Monoclinic Pt3S4 from first principles

Pt3S4 was derived from Bi3Te4 (R-3m) by replacing Te by S, then replacing Bi by Pt.

How was it computed?
VASP relaxed the cell in r2SCAN+rVV10, with PBE PAW potentials (S, Pt), a 450 eV cutoff, Gaussian smearing of 0.1 eV. That geometry also served for the hybrid HSE06 (VASP).

Computing times, on virtual CPUs of a shared Intel Xeon server
Method | k-points | One run
r2SCAN+rVV10 (VASP) | 11×11×3 | 4.5 min on 4 CPUs
SCAN+rVV10 (VASP) | 11×11×3 | 2.3 min on 4 CPUs
HSE06 (VASP) | 12×12×4 | 61 min on 16 CPUs
One run is the wall time to compute the 7-atom cell from scratch, at fixed geometry with those k-points, plus any analysis of its bands, orbitals and charges, which differs between methods. HSE06 (VASP) takes its exact exchange from every second k-point along each axis.

An atom moved by 0.9 Å as the cell relaxed, so its bonds may not be those that it was built with. The cell's proportions changed by 25% as it relaxed. A machine-learned potential finds that this structure, once disturbed, distorts and gains at least 134 meV per atom. The formation energy's elemental references include the S8 molecule. HSE06 tends to make a metal's bands too wide and its moments too large, so a GGA is often nearer to measurement. The density of states is a broadened average over interpolated bands, and can be 20% or more from the value at the Fermi level itself.

Where are the atoms?
The crystal is monoclinic (C2/m). Its primitive cell in extended XYZ format, in Å:
7
Lattice="1.7368 3.1976 -0.2573 -1.7368 3.1976 -0.2573 0 -2.9763 11.0145" pbc="T T T"
S 0 -0.465 4.259
S 0 3.884 6.241
S 0 0.078 9.119
S 0 3.341 1.381
Pt 0 0 0
Pt 0 1.506 2.915
Pt 0 1.913 7.585

What does the calculation predict?
Formation energy (eV/atom): r2SCAN+rVV10 gives −0.282
Volume per atom (Å³): r2SCAN+rVV10 gives 17.10
Density of states at E_F (states/eV per atom): r2SCAN+rVV10 gives 0.39, HSE06 gives 0.31

It has no band gap in r2SCAN+rVV10, and the states at the Fermi level are mainly Pt d and S p. It has none in HSE06 either.